Crystal record: In7AlN6Sb2 (Pm)

In7AlN6Sb2 was modelled from In7AlAs6Sb2 (Pm; itself made from InAs by substitution) by replacing As by N.

Method
The geometry is from r2SCAN (VASP, 520 eV cutoff) under symmetry constraints. Values from PBEsol (VASP) and the machine-learned potential PET-OMat-S follow a separate relaxation.

Computing times, on virtual CPUs of a shared AMD EPYC server
Method | k-points | One run
r2SCAN (VASP) | 5×9×3 | not given
r2SCAN (GPAW) | 5×9×3 | 23 min on 8 CPUs
PBEsol (VASP) | 5×9×3 | not given
HSE06 (VASP) | 3×5×2 | not given
PET-OMat-S | n/a | under 1 s on 1 CPU
One run is the wall time to compute the 16-atom cell from scratch, at fixed geometry with those k-points, plus any analysis of its bands, orbitals and charges, which differs between methods.

An atom moved by 1.3 Å as the cell relaxed, so its bonds may not be those that it was built with. The cell's proportions changed by 27% as it relaxed. The density of states is a broadened average over interpolated bands, and can be 20% or more from the value at the Fermi level itself.

Structure
The crystal is monoclinic (Pm). Its primitive cell in extended XYZ format, in Å:
16
Lattice="-6.2392 0 0.5016 0 3.5118 0 2.999 0 -14.4382" pbc="T T T"
Al -3.579 0 -1.297
N -3.924 0 -3.128
N -2.13 0 -6.191
N 0.612 0 -12.013
N -2.874 1.756 -0.813
N -0.77 1.756 -3.514
N 1.022 1.756 -6.567
In -1.931 0 -4.1
In -0.163 0 -7.2
In -3.665 0 -10.838
In -0.789 1.756 -1.393
In -5.002 1.756 -3.871
In -3.198 1.756 -6.93
In 0.103 1.756 -13.005
Sb -2.496 0 -13.723
Sb -1.755 1.756 -9.441

Properties
Property | r2SCAN | PBEsol | PET-OMat-S
Formation energy (eV/atom) | −0.040 | 0.034 | 0.072
Volume per atom (Å³) | 19.44 | 18.95 | 20.13
Bulk modulus (GPa) | n/a | n/a | 41
Density of states within 0.4 eV of E_F (states/eV per atom) | 0.14 | 0.16 | n/a

It has no band gap in r2SCAN. Local-orbital BLYP in the program SIESTA disagrees on the volume per atom, giving 22.17 Å³.

Stability
At 0 K, PET-OMat-S finds no imaginary vibration in a supercell of 64 atoms.